Relaxed structures: SnSi3C2Ge2

A uniaxial stress strained SnSi3C2Ge2 along [001]. Positive strain is tensile. Indices refer to the conventional cell of the ordered crystal (Cm). The atoms and the rest of the lattice relaxed, so that the only stress is the imposed one.

SnSi3C2Ge2 (Cm), relaxed in PBEsol (GPAW):
{"group": "Cm", "cell": {"a": 11.904, "b": 3.578, "c": 6.313, "beta": 98.78}, "sites": [["C", "2a", 0.0127, 0.5, 0.4787], ["C", "2a", 0.2443, 0.5, 0.2501], ["Ge", "2a", 0.0003, 0, 0.9991], ["Ge", "2a", 0.2415, 0, 0.7644], ["Si", "2a", 0.0461, 0, 0.6346], ["Si", "2a", 0.0821, 0.5, 0.2205], ["Si", "2a", 0.2993, 0.5, 0.9876], ["Sn", "2a", 0.3237, 0, 0.4149]]}

SnSi3C2Ge2 (Cm), -2% uniaxial strain along [001], relaxed in PBEsol (GPAW):
{"group": "Cm", "cell": {"a": 11.945, "b": 3.606, "c": 6.186, "beta": 99.09}, "sites": [["C", "2a", 0.2557, 0, 0.7482], ["C", "2a", 0.4876, 0, 0.5209], ["Ge", "2a", 0.2593, 0.5, 0.2352], ["Ge", "2a", 0.4999, 0.5, 0.9998], ["Si", "2a", 0.2004, 0, 0.0136], ["Si", "2a", 0.4174, 0, 0.7809], ["Si", "2a", 0.4541, 0.5, 0.366], ["Sn", "2a", 0.1757, 0.5, 0.5855]]}

SnSi3C2Ge2 (Cm), -1% uniaxial strain along [001], relaxed in PBEsol (GPAW):
{"group": "Cm", "cell": {"a": 11.925, "b": 3.592, "c": 6.25, "beta": 98.93}, "sites": [["C", "2a", 0.0126, 0.5, 0.4789], ["C", "2a", 0.2443, 0.5, 0.2509], ["Ge", "2a", 0.0002, 0, 0.9997], ["Ge", "2a", 0.2411, 0, 0.7646], ["Si", "2a", 0.046, 0, 0.6344], ["Si", "2a", 0.0823, 0.5, 0.2198], ["Si", "2a", 0.2995, 0.5, 0.987], ["Sn", "2a", 0.324, 0, 0.4147]]}

SnSi3C2Ge2 (Cm), +1% uniaxial strain along [001], relaxed in PBEsol (GPAW):
{"group": "Cm", "cell": {"a": 11.881, "b": 3.563, "c": 6.376, "beta": 98.66}, "sites": [["C", "2a", 0.0129, 0.5, 0.4785], ["C", "2a", 0.2443, 0.5, 0.2492], ["Ge", "2a", 0.0004, 0, 0.9987], ["Ge", "2a", 0.2418, 0, 0.7642], ["Si", "2a", 0.0462, 0, 0.6347], ["Si", "2a", 0.0819, 0.5, 0.2214], ["Si", "2a", 0.2992, 0.5, 0.9883], ["Sn", "2a", 0.3234, 0, 0.4151]]}

SnSi3C2Ge2 (Cm), +2% uniaxial strain along [001], relaxed in PBEsol (GPAW):
{"group": "Cm", "cell": {"a": 11.858, "b": 3.549, "c": 6.439, "beta": 98.56}, "sites": [["C", "2a", 0.013, 0.5, 0.4782], ["C", "2a", 0.2443, 0.5, 0.2483], ["Ge", "2a", 0.0005, 0, 0.9983], ["Ge", "2a", 0.2422, 0, 0.764], ["Si", "2a", 0.0462, 0, 0.6346], ["Si", "2a", 0.0817, 0.5, 0.2223], ["Si", "2a", 0.299, 0.5, 0.9889], ["Sn", "2a", 0.3231, 0, 0.4153]]}

SnSi3C2Ge2 (Cm), +2% uniaxial strain along [001], other dimensions held, relaxed in PBEsol (GPAW):
{"group": "Cm", "cell": {"a": 11.909, "b": 3.578, "c": 6.439, "beta": 98.95}, "sites": [["C", "2a", 0.013, 0.5, 0.478], ["C", "2a", 0.2442, 0.5, 0.2483], ["Ge", "2a", 0.0004, 0, 0.999], ["Ge", "2a", 0.2424, 0, 0.7642], ["Si", "2a", 0.0464, 0, 0.6349], ["Si", "2a", 0.0816, 0.5, 0.2219], ["Si", "2a", 0.2988, 0.5, 0.9887], ["Sn", "2a", 0.3231, 0, 0.4151]]}
